Tetragonal Nb6IrCo from first principles

This crystal was built from Ti6IrCo (I4/mmm) by replacing Ti by V, then replacing V by Nb.

The geometry is from PBEsol (VASP, 500 eV cutoff) under symmetry constraints. Values from the machine-learned potential PET-OMat-S follow a separate relaxation.

Computing times, on virtual CPUs of a shared AMD EPYC server
Method | k-points | One run
PBEsol (VASP) | 9×9×9 | not given
r2SCAN (VASP) | 9×9×9 | not given
rMS-RPBEl (VASP) | 9×9×9 | not given
RPA@PBEsol (VASP) | n/a | not given
PET-OMat-S | n/a | under 1 s on 1 CPU
PBEsol+DMFT (w2dynamics) | 8×8×8 | 25 min on 8 CPUs
One run is the wall time to compute the 8-atom cell from scratch, at fixed geometry with those k-points, plus any analysis of its bands, orbitals and charges, which differs between methods. The RPA's time for a cell covers about twenty starts of its program, on the primitive cell and several k-meshes, which count as one run. DMFT's k-points and times are for primitive cells, which can have fewer atoms, and one run covers its bands and all the iterations of its loop.

The properties listed below are for a state with no moment on Co. The density of states is a broadened average over interpolated bands, and can be 20% or more from the value at the Fermi level itself.

data_Nb6IrCo
_symmetry_space_group_name_H-M 'I4/mmm'
_symmetry_Int_Tables_number 139
_cell_length_a 4.555
_cell_length_b 4.555
_cell_length_c 12.491
_cell_angle_alpha 90
_cell_angle_beta 90
_cell_angle_gamma 90
loop_
_atom_site_label
_atom_site_fract_x
_atom_site_fract_y
_atom_site_fract_z
Nb1 0 0 0.2486
Nb2 0 0.5 0.1214
Co1 0 0 0
Ir1 0 0 0.5

Formation energy (eV/atom): PBEsol gives −0.144, PET-OMat-S gives −0.142
Volume per atom (Å³): PBEsol gives 16.20, PET-OMat-S gives 17.01
Bulk modulus (GPa): PET-OMat-S gives 188
Density of states at E_F (states/eV per atom): PBEsol gives 1.00

It has no band gap in PBEsol, and the states at the Fermi level are mainly Nb d and Co d. Dynamical mean-field theory (PBEsol+DMFT in w2dynamics; U = 7.3 eV and J = 0.88 eV on Co d; U = 3 eV and J = 0.48 eV on Nb d) describes the paramagnet at 600 K. Such results depend on U and J. The paramagnet is a Fermi liquid. It has a mass enhancement of 1.3 and no large unscreened d moment.

At 0 K, PET-OMat-S finds no imaginary vibration in a supercell of 64 atoms. The RPA's numerical error is about 5 meV per atom in a crystal with a clear gap and 15 in one without (40 in a magnetic metal), or at times three times that, so it doesn't resolve smaller differences. Its formation energies count from magnetic elements whose own energies can be 0.1 to 0.2 eV per atom off. In RPA@PBEsol (VASP), at the PBEsol geometry and so with some strain energy, this crystal's formation energy from the elements is −0.145 eV/atom.